Relaxed structures: CoNi3Cu3

In CoNi3Cu3, a fraction x of the Co atoms was replaced by Rh. Every composition used one cell of 14 atoms with 2 of these sites, and the atoms and the lattice relaxed.

CoNi3Cu3 (Cm), spin-polarized, relaxed in PBEsol (GPAW):
{"group": "Cm", "cell": {"a": 4.291, "b": 2.476, "c": 14.334, "beta": 95.71}, "sites": [["Co", "2a", 0.498, 0.5, 0.9934], ["Cu", "2a", 0.1445, 0, 0.4331], ["Cu", "2a", 0.2127, 0.5, 0.1392], ["Cu", "2a", 0.4287, 0, 0.2863], ["Ni", "2a", 0.0719, 0.5, 0.7155], ["Ni", "2a", 0.2856, 0, 0.856], ["Ni", "2a", 0.3585, 0.5, 0.5764]]}

CoRhNi6Cu6 (Pm), spin-polarized, relaxed in r2SCAN (VASP):
{"group": "Pm", "cell": {"a": 4.337, "b": 2.527, "c": 14.477, "beta": 96.19}, "sites": [["Co", "1b", 0.4983, 0.5, 0.9935], ["Cu", "1a", 0.1429, 0, 0.4333], ["Cu", "1a", 0.428, 0, 0.2894], ["Cu", "1a", 0.7085, 0, 0.1442], ["Cu", "1b", 0.2138, 0.5, 0.146], ["Cu", "1b", 0.6431, 0.5, 0.4339], ["Cu", "1b", 0.9267, 0.5, 0.2889], ["Ni", "1a", 0.2933, 0, 0.8508], ["Ni", "1a", 0.5731, 0, 0.7122], ["Ni", "1a", 0.8584, 0, 0.5754], ["Ni", "1b", 0.0734, 0.5, 0.7122], ["Ni", "1b", 0.3574, 0.5, 0.5755], ["Ni", "1b", 0.7844, 0.5, 0.8498], ["Rh", "1a", 0.9986, 0, 0.995]]}

RhNi3Cu3 (Cm), spin-polarized, relaxed in PBEsol (GPAW):
{"group": "Cm", "cell": {"a": 4.403, "b": 2.544, "c": 14.381, "beta": 95.83}, "sites": [["Cu", "2a", 0.0697, 0.5, 0.7095], ["Cu", "2a", 0.2846, 0, 0.8527], ["Cu", "2a", 0.3549, 0.5, 0.5658], ["Ni", "2a", 0.1419, 0, 0.4253], ["Ni", "2a", 0.2174, 0.5, 0.1521], ["Ni", "2a", 0.4294, 0, 0.2889], ["Rh", "2a", 0.0022, 0, 0.0056]]}

RhNi3Cu3 (Cm), spin-polarized, relaxed in r2SCAN (VASP):
{"group": "Cm", "cell": {"a": 4.421, "b": 2.554, "c": 14.42, "beta": 95.89}, "sites": [["Cu", "2a", 0.07, 0.5, 0.7095], ["Cu", "2a", 0.2845, 0, 0.8522], ["Cu", "2a", 0.3552, 0.5, 0.5661], ["Ni", "2a", 0.1416, 0, 0.4254], ["Ni", "2a", 0.217, 0.5, 0.152], ["Ni", "2a", 0.4296, 0, 0.2893], ["Rh", "2a", 0.002, 0, 0.0055]]}
